Crystal record: LiMgYAg (Pmm2)

This crystal was modelled from Mg2YAg (F-43m) by making a 2 + 2 superlattice of Mg and Li (001) planes.

How was it computed?
Our DFT code relaxed the cell in r2SCAN, with our DFT code's soft PAW datasets, plane waves to 500 eV, Gaussian smearing of 0.1 eV. A copy was also relaxed with the hybrid HSE06 (our DFT code), PBEsol (our DFT code) and the machine-learned potential PET-OMAD-S.

Computing times, on virtual CPUs of a shared AMD EPYC server
Method | k-points | One run
r2SCAN (our DFT code) | 8×8×5 | 89 s on 1 CPU
r2SCAN (VASP) | 8×8×5 | not given
PBEsol (our DFT code) | 8×8×5 | 53 s on 1 CPU
r2SCAN-L (VASP) | 8×8×5 | not given
HSE06 (our DFT code) | 8×8×5 | 3.4 min on 8 CPUs
PET-OMAD-S | n/a | under 1 s on 1 CPU
One run is the wall time to compute the 8-atom cell from scratch, at fixed geometry with those k-points, plus any analysis of its bands, orbitals and charges, which differs between methods.

A machine-learned potential finds that this structure, once disturbed, distorts and gains at least 7 meV per atom. HSE06 tends to make a metal's bands too wide and its moments too large, so a GGA is often nearer to measurement. The density of states is a broadened average over interpolated bands, and can be 20% or more from the value at the Fermi level itself. A review of the runs doubts the density of states from HSE06 (our DFT code), as this method may have relaxed the cell to another structure than the given one.

Where are the atoms?
The crystal is orthorhombic (Pmm2). Its primitive cell in fractional coordinates:
a, b, c = 4.816, 4.921, 7.313 Å; α, β, γ = 90°, 90°, 90°
Li 0.5 0.5 0.9982
Li 0.5 0 0.2516
Mg 0 0 0.5006
Mg 0 0.5 0.7583
Y 0 0 0.0103
Y 0.5 0.5 0.4895
Ag 0 0.5 0.245
Ag 0.5 0 0.7465

What does the calculation predict?
Property | Method and value
Formation energy (eV/atom) | r2SCAN gives −0.116, HSE06 gives −0.122, PBEsol gives −0.126, PET-OMAD-S gives −0.137
Volume per atom (Å³) | r2SCAN gives 21.66, HSE06 gives 21.95, PBEsol gives 20.96, PET-OMAD-S gives 20.94
Bulk modulus (GPa) | PET-OMAD-S gives 46
Density of states within 0.4 eV of E_F (states/eV per atom) | r2SCAN gives 0.73, HSE06 gives 0.56, PBEsol gives 0.78

It has no band gap in r2SCAN. It has none in HSE06 either.

What is known of its stability?
At 0 K, PET-OMAD-S finds it unstable, with imaginary vibration in a supercell of 64 atoms (down to 37i cm⁻¹).